Relaxed structures from a DFT study of As on O's site in Al2O3 (R-3c)

They can include metastable forms and reference structures, such as a clean host or a free molecule. Learned potentials proposed many of the starting structures, and made any amorphous part.

A periodic cell (Al32AsO47, charge +5), relaxed in r2SCAN:
80
Lattice="-4.7595 -8.2436 0 -9.5189 0 0 -4.7595 -2.7479 -8.6638" pbc="T T T"
Al -9.516 -5.49 -8.646
Al -14.252 -8.23 -8.415
Al -9.489 -8.186 -8.384
Al -11.874 -4.168 -8.375
Al -7.197 -4.106 -8.399
Al -4.765 -2.736 -8.347
O -13.359 -9.622 -7.591
O -8.583 -9.618 -7.6
O -15.927 -8.296 -7.633
O -11.149 -8.34 -7.624
O -13.534 -6.732 -7.587
O -6.221 -5.466 -7.631
O -13.533 -4.183 -7.576
O -11.188 -2.635 -7.577
O -6.418 -2.625 -7.643
O -8.782 -6.747 -7.53
O -10.969 -5.493 -7.528
O -8.791 -4.228 -7.532
Al -11.886 -6.889 -6.731
Al -7.12 -6.805 -6.736
Al -9.521 -2.743 -6.724
Al -16.557 -9.465 -6.404
Al -11.916 -9.641 -6.317
Al -14.256 -5.514 -6.307
Al -9.514 -5.499 -6.123
O -15.205 -6.856 -5.454
O -15.037 -9.738 -5.449
O -10.293 -9.665 -5.398
O -7.878 -8.182 -5.423
O -12.607 -8.134 -5.445
O -10.448 -6.878 -5.37
O -12.636 -5.556 -5.4
O -7.848 -5.608 -5.377
O -5.532 -4.058 -5.426
O -10.274 -4.004 -5.377
O -8.051 -2.748 -5.412
As -4.442 -2.737 -5.342
Al -14.275 -8.24 -4.702
Al -9.5 -8.208 -4.521
Al -7.158 -4.102 -4.512
Al -11.788 -4.278 -4.423
Al -11.886 -6.935 -4.089
Al -7.123 -6.852 -4.095
Al -9.518 -2.751 -4.102
O -6.21 -8.246 -3.298
O -13.542 -6.992 -3.292
O -8.793 -1.266 -3.293
O -4.012 -1.346 -3.283
O -10.977 -8.271 -3.191
O -8.774 -7.013 -3.235
O -11.167 -5.442 -3.189
O -6.39 -5.398 -3.2
O -8.597 -4.118 -3.237
O -3.832 -4.118 -3.23
O -11.184 -2.864 -3.249
O -6.408 -2.868 -3.187
Al -2.351 -1.332 -2.454
Al -4.73 -5.557 -2.439
Al -9.491 -5.507 -2.407
Al -4.767 -2.763 -2.448
Al -7.199 -1.39 -2.43
Al -14.277 -8.251 -2.169
Al -9.515 -8.183 -1.898
Al -11.848 -4.162 -1.863
Al -7.191 -4.136 -1.904
O -3.218 -2.659 -1.152
O -7.861 -8.388 -1.11
O -10.231 -6.755 -1.068
O -12.846 -5.494 -1.082
O -8.062 -5.498 -1.082
O -10.226 -4.234 -1.09
O -5.432 -4.121 -1.149
O -7.853 -2.61 -1.063
O -5.588 -1.469 -1.149
O -12.731 -8.339 -1.012
O -5.432 -6.872 -1.011
O -10.358 -1.284 -1.018
Al -7.191 -6.86 -0.26
Al -11.853 -6.83 -0.296
Al -9.505 -2.801 -0.257

A periodic cell (Al32AsO47, charge +5), relaxed in r2SCAN:
80
Lattice="-4.7595 -8.2436 0 -9.5189 0 0 -4.7595 -2.7479 -8.6638" pbc="T T T"
Al -14.253 -8.24 -8.432
Al -9.492 -8.178 -8.402
Al -11.873 -4.16 -8.376
Al -7.201 -4.106 -8.406
Al -4.773 -2.724 -8.403
O -13.357 -9.623 -7.599
O -8.592 -9.617 -7.615
O -15.926 -8.297 -7.648
O -11.151 -8.341 -7.641
O -13.538 -6.721 -7.604
O -6.217 -5.472 -7.649
O -11.185 -2.629 -7.586
O -6.409 -2.628 -7.649
O -8.785 -6.744 -7.548
O -10.973 -5.493 -7.539
O -8.795 -4.23 -7.545
O -13.531 -4.108 -7.51
Al -11.883 -6.891 -6.743
Al -7.131 -6.809 -6.749
Al -9.517 -2.748 -6.733
Al -16.545 -9.462 -6.413
Al -11.912 -9.646 -6.323
Al -14.267 -5.547 -6.311
Al -9.519 -5.505 -6.134
As -4.43 -2.793 -5.554
O -15.032 -9.743 -5.458
O -12.607 -8.14 -5.462
O -15.211 -6.874 -5.467
O -10.277 -9.708 -5.426
O -7.878 -8.191 -5.438
O -10.445 -6.895 -5.386
O -12.639 -5.568 -5.415
O -7.848 -5.611 -5.392
O -5.535 -4.096 -5.435
O -10.281 -4.008 -5.387
O -8.051 -2.754 -5.424
Al -14.272 -8.249 -4.714
Al -9.498 -8.246 -4.534
Al -7.156 -4.103 -4.518
Al -11.803 -4.277 -4.434
Al -11.88 -6.939 -4.104
Al -7.132 -6.857 -4.106
Al -9.523 -2.759 -4.112
O -6.214 -8.251 -3.308
O -13.543 -6.996 -3.309
O -8.777 -7.009 -3.252
O -11.189 -2.862 -3.258
O -8.794 -1.272 -3.303
O -10.985 -8.28 -3.212
O -11.171 -5.446 -3.207
O -6.394 -5.403 -3.212
O -8.602 -4.12 -3.243
O -3.825 -4.125 -3.235
O -6.426 -2.873 -3.187
O -4.021 -1.304 -3.249
Al -4.732 -5.556 -2.456
Al -4.769 -2.761 -2.503
Al -2.362 -1.33 -2.462
Al -9.497 -5.516 -2.425
Al -7.2 -1.389 -2.433
Al -14.28 -8.253 -2.196
Al -9.504 -8.197 -1.921
Al -11.861 -4.166 -1.882
Al -7.195 -4.133 -1.91
O -5.436 -4.125 -1.162
O -3.214 -2.656 -1.163
O -5.606 -1.465 -1.154
O -7.852 -8.384 -1.106
O -10.229 -6.766 -1.084
O -12.85 -5.501 -1.093
O -8.066 -5.496 -1.089
O -10.238 -4.248 -1.109
O -12.739 -8.337 -1.019
O -5.436 -6.879 -1.028
O -7.873 -2.602 -1.049
O -10.343 -1.282 -1.016
Al -7.194 -6.857 -0.268
Al -11.85 -6.83 -0.309
Al -9.533 -2.823 -0.285
Al -4.762 -2.739 -0.009

A periodic cell (Al32AsO47, charge +4, atomic moments summing to 0.7 μB), relaxed in r2SCAN:
80
Lattice="-4.7595 -8.2436 0 -9.5189 0 0 -4.7595 -2.7479 -8.6638" pbc="T T T"
Al -9.584 -8.25 -8.431
Al -11.934 -4.17 -8.427
Al -7.214 -4.171 -8.441
O -15.804 -8.259 -7.653
O -8.67 -9.695 -7.574
O -13.517 -9.553 -7.569
O -11.238 -8.397 -7.557
O -13.601 -6.907 -7.553
O -8.856 -6.795 -7.591
O -11.008 -5.515 -7.588
O -6.23 -5.518 -7.556
O -8.826 -4.292 -7.588
O -11.178 -2.684 -7.6
O -6.551 -2.649 -7.597
O -13.583 -4.258 -7.541
Al -11.873 -6.859 -6.762
Al -7.24 -6.876 -6.793
Al -9.54 -2.855 -6.769
Al -4.952 -2.809 -6.838
Al -14.356 -8.284 -6.505
Al -9.556 -5.531 -6.271
Al -11.889 -9.663 -6.233
Al -14.308 -5.456 -6.232
As -16.957 -9.9 -6.026
O -10.231 -9.793 -5.424
O -14.889 -9.627 -5.37
O -12.783 -8.193 -5.434
O -7.95 -8.119 -5.428
O -15.136 -6.988 -5.436
O -10.516 -6.903 -5.417
O -7.876 -5.661 -5.436
O -12.667 -5.632 -5.423
O -10.3 -4.002 -5.432
O -5.475 -3.982 -5.407
O -8.091 -2.774 -5.443
Al -9.596 -8.264 -4.561
Al -7.184 -4.16 -4.588
Al -11.874 -4.23 -4.502
Al -14.305 -8.263 -4.19
Al -11.937 -6.894 -4.071
Al -7.2 -6.892 -4.067
Al -9.518 -2.768 -4.076
Al -4.908 -2.772 -3.982
O -11.045 -8.298 -3.285
O -8.85 -7.032 -3.289
O -11.219 -5.414 -3.261
O -6.419 -5.415 -3.295
O -8.623 -4.162 -3.306
O -3.863 -4.121 -3.293
O -11.223 -2.846 -3.329
O -4.062 -1.309 -3.294
O -6.283 -8.236 -3.181
O -13.549 -6.995 -3.168
O -6.512 -2.885 -3.234
O -8.845 -1.309 -3.139
Al -9.551 -5.529 -2.584
Al -4.8 -5.506 -2.393
Al -7.184 -1.396 -2.362
Al -2.437 -1.4 -2.397
Al -9.571 -8.279 -1.936
Al -11.953 -4.144 -1.911
Al -7.18 -4.137 -1.939
Al -14.312 -8.266 -1.735
O -10.321 -6.78 -1.167
O -8.081 -5.549 -1.169
O -10.26 -4.201 -1.192
O -7.945 -8.374 -1.075
O -5.532 -4.264 -1.104
O -3.148 -2.666 -1.095
O -5.724 -1.405 -1.103
O -12.656 -8.391 -1.024
O -5.523 -6.769 -1.036
O -12.846 -5.514 -1.047
O -7.921 -2.689 -1.037
O -10.511 -1.387 -1.036
Al -7.183 -6.894 -0.274
Al -9.583 -2.753 -0.259
Al -4.81 -2.777 -0.268
Al -11.916 -6.9 -0.216
Al -9.561 -5.496 -0.148

A periodic cell (Al76AsO113, charge -1), relaxed in r2SCAN:
190
Lattice="7.1392 9.6176 4.3319 11.8987 -1.3739 -4.3319 -4.7595 10.9915 -4.3319" pbc="T T T"
O 7.808 8.101 -7.666
O 8.046 11.075 -7.733
O 5.445 9.737 -7.62
Al 7.083 9.702 -6.862
Al 4.713 11.001 -6.26
Al 9.73 11.271 -6.339
Al 7.141 6.909 -6.235
O 11.333 10.948 -5.464
O 8.8 12.613 -5.455
O 8.791 4.171 -5.398
O 6.214 5.488 -5.413
O 10.995 5.477 -5.417
O 8.797 6.622 -5.371
O 4.002 6.734 -5.408
O 6.299 8.289 -5.389
O 11.332 8.294 -5.364
O 1.642 8.351 -5.42
O 3.808 9.613 -5.417
As 8.759 9.619 -5.418
O 1.641 10.886 -5.414
O 6.298 10.939 -5.438
O 4.005 12.489 -5.423
O 6.217 13.732 -5.413
O 10.998 13.765 -5.415
O 8.794 15.059 -5.43
Al 7.124 4.108 -4.576
Al 11.921 4.13 -4.576
Al 4.714 8.22 -4.572
Al -0.006 8.255 -4.577
Al 7.144 12.317 -4.592
Al 2.379 12.367 -4.568
Al 11.946 12.399 -4.56
Al 9.524 16.501 -4.567
Al 9.726 7.968 -4.485
Al 11.879 1.418 -4.137
Al 9.498 5.389 -4.077
Al 4.763 5.49 -4.095
Al 2.38 9.622 -4.097
Al 11.929 9.623 -4.08
Al -2.384 9.655 -4.059
Al 4.77 13.731 -4.089
Al 9.516 13.75 -4.097
Al 11.893 17.847 -4.101
Al 7.081 9.53 -3.972
O -1.534 11.172 -3.381
O 10.226 1.274 -3.285
O 12.63 2.893 -3.273
O 5.679 4.112 -3.257
O 3.109 5.383 -3.259
O 12.641 5.391 -3.252
O 0.737 6.98 -3.251
O 3.292 8.238 -3.254
O 0.746 9.5 -3.258
O 3.114 11.105 -3.254
O 10.441 12.349 -3.271
O 0.95 12.383 -3.267
O 7.87 13.639 -3.256
O -1.619 13.751 -3.304
O 10.246 15.225 -3.252
O 12.801 16.473 -3.261
O 8.043 -0.002 -3.249
O 7.863 2.843 -3.244
O 10.449 4.09 -3.238
O 7.86 5.342 -3.226
O 10.278 6.86 -3.191
O 5.469 6.956 -3.216
O 12.852 8.235 -3.228
O -1.456 8.261 -3.228
O 5.447 9.493 -3.209
O 7.807 11.133 -3.164
O 12.648 11.112 -3.24
O 5.664 12.375 -3.233
O 3.12 13.634 -3.245
O 12.638 13.628 -3.247
O 5.493 15.221 -3.24
O 15.014 15.216 -3.237
O 8.063 16.49 -3.239
O 10.245 17.748 -3.248
O 8.049 8.157 -3.1
O 10.362 9.439 -3.118
Al 4.756 2.749 -2.425
Al 9.517 2.728 -2.398
Al 14.267 2.857 -2.418
Al 7.121 6.821 -2.362
Al -2.379 6.86 -2.397
Al 2.395 6.863 -2.411
Al 11.932 6.856 -2.371
Al 0.032 10.992 -2.417
Al 4.753 11.004 -2.394
Al 9.513 10.955 -2.438
Al 14.285 10.993 -2.402
Al 2.393 15.113 -2.398
Al 7.143 15.107 -2.41
Al 11.902 15.114 -2.405
Al 9.507 19.23 -2.404
Al 4.752 0.008 -1.925
Al 2.394 4.134 -1.948
Al 7.149 4.103 -1.924
Al 11.888 4.117 -1.917
Al 0.045 8.219 -1.938
Al 4.762 8.24 -1.91
Al 9.5 8.229 -1.871
Al 14.284 8.249 -1.926
Al 16.663 12.349 -1.933
Al 2.39 12.378 -1.924
Al 7.139 12.369 -1.92
Al 11.891 12.354 -1.924
Al 0.022 16.499 -1.924
Al 4.766 16.492 -1.913
Al 9.51 16.481 -1.926
O 4.032 1.523 -1.119
O 6.223 2.749 -1.088
O 1.467 2.777 -1.142
O -0.722 4.024 -1.098
O 4.048 4.035 -1.105
O 8.798 4.003 -1.076
O 1.666 5.611 -1.092
O 6.42 5.588 -1.069
O 11.184 5.588 -1.058
O 15.929 5.611 -1.086
O 3.848 6.868 -1.082
O 13.367 6.877 -1.071
O 1.687 8.12 -1.089
O 15.922 8.133 -1.089
O 4.031 9.728 -1.074
O 8.787 9.73 -1.061
O 13.546 9.726 -1.08
O 1.508 10.996 -1.083
O 6.206 10.993 -1.064
O 10.979 10.996 -1.07
O 15.728 10.983 -1.092
O 13.544 12.247 -1.082
O 4.033 12.26 -1.077
O 8.795 12.259 -1.079
O 11.169 13.843 -1.094
O 1.689 13.874 -1.077
O 6.412 13.855 -1.081
O 3.856 15.118 -1.073
O 8.594 15.113 -1.088
O 1.664 16.38 -1.082
O 6.415 16.377 -1.074
O 4.04 17.97 -1.086
O 6.221 19.231 -1.096
O 8.606 6.838 -1.023
O 6.394 8.117 -1.042
O 11.171 8.098 -1.045
Al 2.361 1.389 -0.293
Al 16.652 9.62 -0.256
Al 9.518 13.737 -0.255
Al 4.77 5.503 -0.24
Al 9.529 5.477 -0.217
Al 2.39 9.618 -0.238
Al 7.134 9.615 -0.233
Al 11.892 9.611 -0.241
Al 4.765 13.741 -0.241
Al 2.384 17.862 -0.245
Al 4.79 2.769 0.206
Al 2.391 6.888 0.229
Al 4.762 10.993 0.243
Al 9.52 10.997 0.226
Al 14.271 10.985 0.24
Al 2.401 15.123 0.25
Al 7.14 15.118 0.234
Al 7.155 6.866 0.265
Al 11.896 6.867 0.26
O 5.503 4.241 1.082
O 3.319 5.533 1.074
O 8.067 5.487 1.103
O 10.255 6.748 1.102
O 5.5 6.757 1.092
O 3.123 8.357 1.081
O 7.871 8.355 1.092
O 12.627 8.355 1.088
O 5.68 9.62 1.084
O 10.439 9.618 1.084
O 3.119 10.885 1.09
O 7.87 10.882 1.075
O 12.627 10.878 1.079
O 5.492 12.484 1.077
O 10.252 12.487 1.067
O 3.309 13.738 1.085
O 8.061 13.752 1.065
O 5.493 15.004 1.084
Al 4.764 8.248 1.925
Al 9.521 8.239 1.94
Al 7.153 12.371 1.902
Al 7.135 9.622 2.399
O 6.206 8.246 3.233
O 8.788 9.507 3.228
O 6.389 11.117 3.207

A periodic cell (Al76AsO113, charge +1), relaxed in r2SCAN:
190
Lattice="7.1392 9.6176 4.3319 11.8987 -1.3739 -4.3319 -4.7595 10.9915 -4.3319" pbc="T T T"
O 7.902 11.015 -7.83
O 7.826 8.104 -7.638
O 5.409 9.728 -7.622
Al 7.04 9.706 -6.916
Al 7.157 6.888 -6.252
Al 4.716 11.001 -6.27
Al 10.037 11.687 -5.918
As 9.052 9.718 -5.848
O 8.795 4.21 -5.406
O 6.224 5.502 -5.411
O 10.992 5.488 -5.412
O 4.024 6.743 -5.422
O 8.816 6.702 -5.39
O 1.653 8.349 -5.419
O 6.396 8.355 -5.408
O 3.828 9.61 -5.423
O 1.642 10.876 -5.406
O 6.379 10.875 -5.438
O 11.498 10.941 -5.362
O 4.02 12.477 -5.41
O 8.72 12.695 -5.407
O 10.976 13.632 -5.435
O 6.203 13.741 -5.416
O 8.794 15.076 -5.44
O 11.343 8.297 -5.347
Al 7.141 4.124 -4.565
Al 11.91 4.136 -4.585
Al 0.01 8.238 -4.573
Al 4.729 8.221 -4.587
Al 2.376 12.356 -4.567
Al 7.11 12.353 -4.593
Al 9.521 16.514 -4.574
Al 9.697 8.063 -4.461
Al 12.081 12.41 -4.454
Al 11.828 1.42 -4.163
Al 9.509 5.432 -4.086
Al 4.769 5.49 -4.089
Al -2.4 9.543 -4.141
Al 2.391 9.614 -4.099
Al 7.023 9.554 -4.069
Al 4.758 13.737 -4.091
Al 9.498 13.783 -4.059
Al 11.879 17.839 -4.115
Al 11.997 9.614 -4.039
O 7.921 11.029 -3.379
O 10.211 1.267 -3.268
O 12.588 2.891 -3.283
O 3.118 5.374 -3.26
O 12.637 5.39 -3.255
O 0.746 6.971 -3.252
O 5.496 6.979 -3.255
O 3.305 8.231 -3.261
O 8.091 8.242 -3.27
O 0.751 9.489 -3.254
O 3.118 11.101 -3.254
O 5.699 12.349 -3.257
O 10.453 12.34 -3.295
O 10.263 15.221 -3.258
O 12.812 16.485 -3.252
O 10.24 17.742 -3.255
O 8.035 0.002 -3.245
O 7.859 2.858 -3.233
O 5.678 4.12 -3.244
O 10.435 4.111 -3.238
O 7.868 5.372 -3.243
O 10.277 6.908 -3.198
O -1.446 8.226 -3.243
O 12.868 8.232 -3.215
O 5.449 9.496 -3.24
O 10.341 9.467 -3.196
O 12.684 11.114 -3.183
O 0.919 12.351 -3.242
O 3.113 13.622 -3.246
O 7.861 13.619 -3.23
O 12.676 13.643 -3.225
O -1.661 13.693 -3.241
O 5.492 15.219 -3.249
O 15.025 15.232 -3.239
O 8.065 16.48 -3.247
O -1.702 10.954 -3.139
Al 14.186 2.917 -2.473
Al 9.506 2.741 -2.402
Al 4.748 2.75 -2.406
Al -2.364 6.861 -2.397
Al 2.402 6.856 -2.419
Al 7.15 6.862 -2.411
Al 11.937 6.859 -2.375
Al 0.087 10.941 -2.362
Al 4.759 10.991 -2.398
Al 9.539 10.961 -2.422
Al 14.324 10.99 -2.373
Al 2.399 15.112 -2.404
Al 7.137 15.115 -2.401
Al 11.913 15.121 -2.397
Al 9.504 19.23 -2.408
Al 4.74 0.004 -1.9
Al 2.38 4.122 -1.946
Al 7.136 4.112 -1.92
Al 11.859 4.139 -1.921
Al 0.048 8.206 -1.933
Al 4.766 8.233 -1.927
Al 9.535 8.239 -1.879
Al 14.287 8.248 -1.919
Al 11.919 12.349 -1.868
Al 2.412 12.368 -1.919
Al 7.14 12.381 -1.926
Al 16.665 12.365 -1.936
Al 0.017 16.468 -1.942
Al 4.773 16.486 -1.931
Al 9.515 16.484 -1.929
O 6.205 2.736 -1.078
O 1.449 2.777 -1.13
O -0.735 4.033 -1.104
O 4.031 4.006 -1.087
O 8.785 4.007 -1.077
O 1.663 5.606 -1.092
O 6.419 5.6 -1.085
O 11.174 5.605 -1.065
O 15.933 5.578 -1.089
O 3.857 6.858 -1.096
O 8.603 6.864 -1.083
O 13.362 6.88 -1.071
O 1.695 8.116 -1.091
O 6.425 8.125 -1.102
O 11.181 8.119 -1.06
O 15.919 8.112 -1.096
O 4.059 9.723 -1.082
O 8.797 9.726 -1.095
O 13.557 9.729 -1.06
O 1.554 10.967 -1.071
O 6.246 10.986 -1.114
O 10.983 10.985 -1.072
O 15.734 10.998 -1.083
O 8.798 12.239 -1.122
O 4.059 12.252 -1.091
O 13.558 12.257 -1.051
O 11.174 13.841 -1.095
O 1.735 13.872 -1.06
O 6.416 13.856 -1.088
O 3.869 15.124 -1.079
O 8.605 15.109 -1.093
O 1.651 16.366 -1.08
O 6.422 16.376 -1.085
O 4.022 17.953 -1.098
O 6.212 19.225 -1.07
O 3.985 1.466 -1.019
Al 4.774 5.492 -0.257
Al 7.145 9.61 -0.25
Al 16.633 9.612 -0.271
Al 9.519 13.732 -0.257
Al 2.36 17.857 -0.252
Al 2.275 1.394 -0.205
Al 9.518 5.488 -0.236
Al 2.429 9.597 -0.234
Al 11.907 9.607 -0.221
Al 4.779 13.738 -0.243
Al 4.766 2.741 0.221
Al 2.389 6.888 0.216
Al 7.145 6.863 0.236
Al 4.775 10.991 0.24
Al 9.524 10.985 0.236
Al 2.452 15.136 0.25
Al 7.145 15.114 0.235
Al 11.897 6.866 0.26
Al 14.266 10.996 0.263
O 5.492 4.22 1.087
O 3.317 5.521 1.067
O 8.065 5.49 1.081
O 5.499 6.745 1.076
O 10.247 6.754 1.088
O 3.128 8.345 1.074
O 7.87 8.35 1.069
O 12.618 8.351 1.099
O 5.69 9.604 1.056
O 10.44 9.615 1.086
O 3.137 10.879 1.097
O 7.874 10.875 1.06
O 12.612 10.879 1.108
O 5.499 12.486 1.055
O 10.251 12.472 1.069
O 3.324 13.742 1.092
O 8.067 13.738 1.053
O 5.5 15.004 1.082
Al 4.77 8.236 1.909
Al 9.511 8.246 1.912
Al 7.146 12.362 1.889
Al 7.133 9.625 2.394
O 6.207 8.243 3.232
O 8.793 9.486 3.235
O 6.342 11.121 3.157

A periodic cell (Al76AsO113, charge +3), relaxed in r2SCAN:
190
Lattice="7.1392 9.6176 4.3319 11.8987 -1.3739 -4.3319 -4.7595 10.9915 -4.3319" pbc="T T T"
Al 7.144 9.625 -8.246
O 7.902 8.103 -7.662
O 5.456 9.724 -7.653
O 8.07 11.068 -7.694
Al 9.516 11.063 -6.383
Al 7.136 6.854 -6.324
Al 4.772 10.981 -6.302
O 6.343 8.287 -5.535
O 6.395 11.041 -5.467
O 8.783 4.237 -5.421
O 6.226 5.502 -5.433
O 10.962 5.497 -5.42
O 4.042 6.773 -5.427
O 8.773 6.799 -5.416
O 11.133 8.346 -5.42
O 1.652 8.369 -5.422
O 3.859 9.627 -5.423
O 1.646 10.883 -5.424
O 11.109 10.878 -5.434
O 8.773 12.45 -5.419
O 4.036 12.463 -5.425
O 10.968 13.743 -5.43
O 6.211 13.756 -5.414
O 8.792 14.999 -5.426
As 7.495 9.642 -5.214
Al 7.124 4.119 -4.581
Al 11.907 4.143 -4.585
Al 0.013 8.243 -4.586
Al 4.765 8.258 -4.565
Al 2.382 12.361 -4.583
Al 11.883 12.369 -4.586
Al 9.507 16.486 -4.58
Al 7.129 12.438 -4.528
Al 9.625 8.077 -4.439
Al 11.873 1.467 -4.102
Al 9.515 5.422 -4.084
Al 4.766 5.513 -4.108
Al -2.321 9.582 -4.094
Al 2.37 9.624 -4.098
Al 11.88 9.628 -4.108
Al 4.746 13.734 -4.093
Al 9.529 13.759 -4.095
Al 11.84 17.824 -4.089
O 8.045 -0.005 -3.267
O 10.226 1.266 -3.294
O 7.858 2.844 -3.253
O 12.639 2.881 -3.259
O 5.684 4.134 -3.254
O 10.447 4.092 -3.257
O 3.117 5.406 -3.258
O 12.631 5.378 -3.26
O 0.724 6.991 -3.26
O 5.493 6.992 -3.251
O -1.453 8.227 -3.255
O 12.789 8.249 -3.256
O 3.289 8.252 -3.254
O 0.706 9.517 -3.262
O 10.188 9.492 -3.302
O 12.599 11.103 -3.257
O 0.899 12.373 -3.255
O 10.45 12.388 -3.254
O 3.099 13.618 -3.251
O 12.631 13.628 -3.258
O -1.654 13.664 -3.285
O 10.257 15.241 -3.265
O 15.02 15.216 -3.264
O 8.068 16.5 -3.257
O 12.828 16.467 -3.305
O 10.23 17.758 -3.255
O 7.876 5.343 -3.245
O 10.282 6.901 -3.212
O 5.427 9.52 -3.18
O -1.692 11.115 -3.248
O 3.083 11.108 -3.25
O 5.682 12.389 -3.228
O 7.877 13.672 -3.248
O 5.489 15.216 -3.244
O 8.142 8.063 -3.121
O 7.917 11.235 -3.132
Al 7.203 9.592 -2.893
Al 9.51 2.729 -2.405
Al 4.764 2.766 -2.415
Al 14.285 2.789 -2.415
Al 7.112 6.757 -2.388
Al 11.934 6.844 -2.398
Al -2.372 6.856 -2.412
Al 2.365 6.878 -2.424
Al -0.019 11.001 -2.419
Al 4.705 11.043 -2.409
Al 9.585 11.037 -2.398
Al 14.255 10.993 -2.413
Al 2.378 15.1 -2.407
Al 7.147 15.148 -2.413
Al 11.903 15.117 -2.42
Al 9.507 19.244 -2.407
Al 4.762 0.013 -1.933
Al 7.144 4.087 -1.927
Al 11.891 4.12 -1.93
Al 2.397 4.157 -1.945
Al -0.002 8.242 -1.944
Al 4.693 8.253 -1.92
Al 14.253 8.257 -1.938
Al 2.351 12.37 -1.933
Al 7.168 12.44 -1.887
Al 11.909 12.389 -1.933
Al 16.642 12.363 -1.935
Al 0.006 16.486 -1.934
Al 4.761 16.462 -1.927
Al 9.528 16.497 -1.929
Al 9.533 8.145 -1.844
O 6.428 8.205 -1.173
O 8.681 9.697 -1.206
O 4.023 1.491 -1.103
O 6.21 2.742 -1.087
O 1.445 2.781 -1.143
O -0.734 3.997 -1.101
O 4.034 4.021 -1.088
O 8.784 3.995 -1.08
O 1.65 5.62 -1.096
O 6.405 5.608 -1.075
O 11.18 5.601 -1.079
O 15.948 5.626 -1.1
O 3.834 6.878 -1.081
O 13.355 6.874 -1.09
O 1.637 8.141 -1.097
O 11.165 8.134 -1.076
O 15.918 8.123 -1.123
O 4.005 9.747 -1.061
O 13.534 9.733 -1.087
O 1.421 11 -1.09
O 6.258 10.955 -1.149
O 10.954 10.976 -1.093
O 15.721 10.991 -1.106
O 4.029 12.254 -1.081
O 13.54 12.252 -1.089
O 1.637 13.846 -1.087
O 6.409 13.869 -1.068
O 11.175 13.863 -1.091
O 3.831 15.104 -1.078
O 8.599 15.132 -1.092
O 1.651 16.369 -1.102
O 6.41 16.386 -1.088
O 4.044 17.976 -1.121
O 6.187 19.262 -1.09
O 8.594 6.82 -1.012
O 8.813 12.274 -1.038
Al 2.399 1.457 -0.306
Al 16.58 9.623 -0.264
Al 2.408 17.798 -0.273
Al 4.749 5.502 -0.244
Al 9.539 5.453 -0.225
Al 2.342 9.624 -0.248
Al 7.119 9.62 -0.205
Al 11.896 9.616 -0.241
Al 4.756 13.746 -0.241
Al 9.533 13.782 -0.244
Al 4.779 2.769 0.231
Al 2.372 6.877 0.223
Al 11.905 6.866 0.243
Al 4.706 10.994 0.237
Al 14.255 10.996 0.238
Al 2.377 15.09 0.239
Al 7.136 15.13 0.232
Al 7.167 6.824 0.261
Al 9.536 11.054 0.256
O 5.491 4.252 1.076
O 3.315 5.521 1.076
O 8.067 5.474 1.103
O 10.261 6.742 1.077
O 5.513 6.804 1.084
O 3.077 8.363 1.066
O 7.871 8.362 1.062
O 12.603 8.366 1.085
O 5.671 9.613 1.06
O 10.378 9.625 1.075
O 3.078 10.885 1.08
O 7.859 10.888 1.057
O 12.6 10.882 1.073
O 5.504 12.44 1.082
O 10.261 12.503 1.086
O 3.302 13.727 1.079
O 8.07 13.771 1.064
O 5.488 14.988 1.085
Al 9.537 8.196 1.897
Al 4.697 8.252 1.898
Al 7.166 12.421 1.891
Al 7.129 9.624 2.245
O 6.308 8.337 3.332
O 8.659 9.552 3.333
O 6.433 10.989 3.323
